Crystal record: Ba5Ag (P4/mmm)

The starting structure is a calculated one from the Alexandria database (agm003203304).

Method
The geometry is from r2SCAN (our DFT code, 500 eV cutoff) under symmetry constraints. Single-point runs followed with the hybrid HSE06 (our DFT code). Values from PBEsol (our DFT code) and the machine-learned potential MACE-MPA-0 follow a separate relaxation.

Computing times, on virtual CPUs of a shared AMD EPYC server
Method | k-points | One run
r2SCAN (our DFT code) | 10×10×2 | 68 s on 1 CPU
r2SCAN (VASP) | 10×10×2 | not given
PBEsol (our DFT code) | 10×10×2 | 43 s on 1 CPU
r2SCAN+SOC (our DFT code) | 10×10×2 | 69 s on 2 CPUs
OFR2 (VASP) | 10×10×2 | not given
HSE06 (our DFT code) | 10×10×2 | 84 s on 8 CPUs
HISS (our DFT code) | 10×10×2 | 61 s on 8 CPUs
MACE-MPA-0 | n/a | under 1 s on 1 CPU
One run is the wall time to compute the 6-atom cell from scratch, at fixed geometry with those k-points, plus any analysis of its bands, orbitals and charges, which differs between methods.

HSE06 tends to make a metal's bands too wide and its moments too large, so a GGA is often nearer to measurement. The density of states is a broadened average over interpolated bands, and can be 20% or more from the value at the Fermi level itself.

Properties
Property | r2SCAN | HSE06 | PBEsol | MACE-MPA-0
Formation energy (eV/atom) | −0.056 | n/a | −0.054 | −0.073
Volume per atom (Å³) | 54.69 | n/a | 48.82 | 53.99
Bulk modulus (GPa) | n/a | n/a | 11 | 12
Density of states at E_F (states/eV per atom) | 1.31 | 1.11 | 1.46 | n/a
Shear modulus (GPa) | n/a | n/a | 5 | 7
Debye temperature from elasticity (K) | n/a | n/a | 96 | 114
Highest phonon at Γ (cm⁻¹) | n/a | n/a | 89 | 73

It has no band gap in r2SCAN. It has none in HSE06 or HISS either.

Stability
At 0 K, PBEsol finds no imaginary vibration at the zone centre.

Structure
{"space_group": "P4/mmm (No. 123)", "abc_angstrom": [4.228, 4.228, 18.359], "angles": [90, 90, 90], "sites": [["Ag", "1d", 0.5, 0.5, 0.5], ["Ba", "1a", 0, 0, 0], ["Ba", "2g", 0, 0, 0.3955], ["Ba", "2h", 0.5, 0.5, 0.1978]]}